Relaxed structures: K2TeI4

One point defect at a time was put into K2TeI4: K vacancy; I vacancy. The perfect cell has 28 atoms. Its lattice was held, and the atoms relaxed.

K2TeI4 (I4/mmm), relaxed in PBEsol (Quantum ESPRESSO):
{"group": "I4/mmm", "cell": {"a": 8.175, "c": 8.912}, "sites": [["I", "8h", 0.2444, 0.2444, 0.5], ["K", "4d", 0, 0.5, 0.25], ["Te", "2a", 0, 0, 0]]}

K2TeI4 (I4/mmm), relaxed in PBEsol+D3 (SIESTA):
{"group": "I4/mmm", "cell": {"a": 8.042, "c": 8.517}, "sites": [["I", "8h", 0.239, 0.239, 0.5], ["K", "4d", 0, 0.5, 0.25], ["Te", "2a", 0, 0, 0]]}

A neutral K vacancy in K2TeI4 (I4/mmm), 28-atom cell, relaxed in r2SCAN (VASP):
{"group": "I-42m", "cell": {"a": 11.802, "c": 18.131}, "sites": [["I", "16j", 0.0001, 0.2539, 0.3737], ["I", "16j", 0.0028, 0.2483, 0.1252], ["K", "2a", 0, 0, 0], ["K", "4c", 0, 0.5, 0], ["K", "4d", 0, 0.5, 0.25], ["K", "4e", 0, 0, 0.257], ["Te", "8i", 0.2488, 0.2488, 0.374]]}

A neutral K vacancy in K2TeI4 (I4/mmm), 28-atom cell, relaxed in PBEsol (Quantum ESPRESSO):
{"group": "I-42m", "cell": {"a": 11.561, "c": 17.824}, "sites": [["I", "16j", 0.0034, 0.2539, 0.6261], ["I", "16j", 0.0056, 0.2481, 0.1251], ["K", "2a", 0, 0, 0], ["K", "4c", 0, 0.5, 0], ["K", "4d", 0, 0.5, 0.25], ["K", "4e", 0, 0, 0.2569], ["Te", "8i", 0.2489, 0.2489, 0.3742]]}

A neutral K vacancy in K2TeI4 (I4/mmm), 28-atom cell, relaxed in PBEsol+D3 (SIESTA):
{"group": "I-42m", "cell": {"a": 11.373, "c": 17.035}, "sites": [["I", "16j", 0.0097, 0.2507, 0.6221], ["I", "16j", 0.0103, 0.2487, 0.1263], ["K", "2a", 0, 0, 0], ["K", "4c", 0, 0.5, 0], ["K", "4d", 0, 0.5, 0.25], ["K", "4e", 0, 0, 0.2575], ["Te", "8i", 0.2478, 0.2478, 0.3751]]}

A neutral I vacancy in K2TeI4 (I4/mmm), 28-atom cell, spin-polarized, relaxed in r2SCAN (VASP):
{"group": "Imm2", "cell": {"a": 11.802, "b": 18.131, "c": 11.802}, "sites": [["I", "2a", 0, 0, 0.2581], ["I", "2b", 0, 0.5, 0.2593], ["I", "2b", 0, 0.5, 0.7545], ["I", "4c", 0.2458, 0, 0.5131], ["I", "4c", 0.2482, 0.5, 0.4904], ["I", "4d", 0, 0.2421, 0.7501], ["I", "4d", 0, 0.2493, 0.2452], ["I", "8e", 0.2475, 0.2525, 0.9989], ["K", "8e", 0.2406, 0.3715, 0.2549], ["K", "8e", 0.2434, 0.1218, 0.2467], ["Te", "2a", 0, 0, 0.9766], ["Te", "2b", 0, 0.5, 0.0098], ["Te", "4d", 0, 0.2467, 0.4988]]}

A neutral I vacancy in K2TeI4 (I4/mmm), 28-atom cell, spin-polarized, relaxed in PBEsol (Quantum ESPRESSO):
{"group": "Imm2", "cell": {"a": 11.561, "b": 17.824, "c": 11.561}, "sites": [["I", "2a", 0, 0, 0.2607], ["I", "2b", 0, 0.5, 0.2619], ["I", "2b", 0, 0.5, 0.751], ["I", "4c", 0.2426, 0, 0.5102], ["I", "4c", 0.2451, 0.5, 0.4923], ["I", "4d", 0, 0.2428, 0.7532], ["I", "4d", 0, 0.2494, 0.2421], ["I", "8e", 0.2444, 0.2525, 0.9988], ["K", "8e", 0.2419, 0.3722, 0.2544], ["K", "8e", 0.2449, 0.1224, 0.2469], ["Te", "2a", 0, 0, 0.98], ["Te", "2b", 0, 0.5, 0.0086], ["Te", "4d", 0, 0.2468, 0.4983]]}

A neutral I vacancy in K2TeI4 (I4/mmm), 28-atom cell, spin-polarized, relaxed in PBEsol+D3 (SIESTA):
{"group": "Imm2", "cell": {"a": 11.373, "b": 17.035, "c": 11.373}, "sites": [["I", "2a", 0, 0, 0.2646], ["I", "2b", 0, 0.5, 0.2666], ["I", "2b", 0, 0.5, 0.745], ["I", "4c", 0.2357, 0, 0.5094], ["I", "4c", 0.2396, 0.5, 0.496], ["I", "4d", 0, 0.2436, 0.7582], ["I", "4d", 0, 0.2524, 0.2365], ["I", "8e", 0.2391, 0.2519, 0.9987], ["K", "8e", 0.2453, 0.1235, 0.247], ["K", "8e", 0.2488, 0.3745, 0.2537], ["Te", "2a", 0, 0, 0.978], ["Te", "2b", 0, 0.5, 0.0085], ["Te", "4d", 0, 0.2486, 0.4971]]}
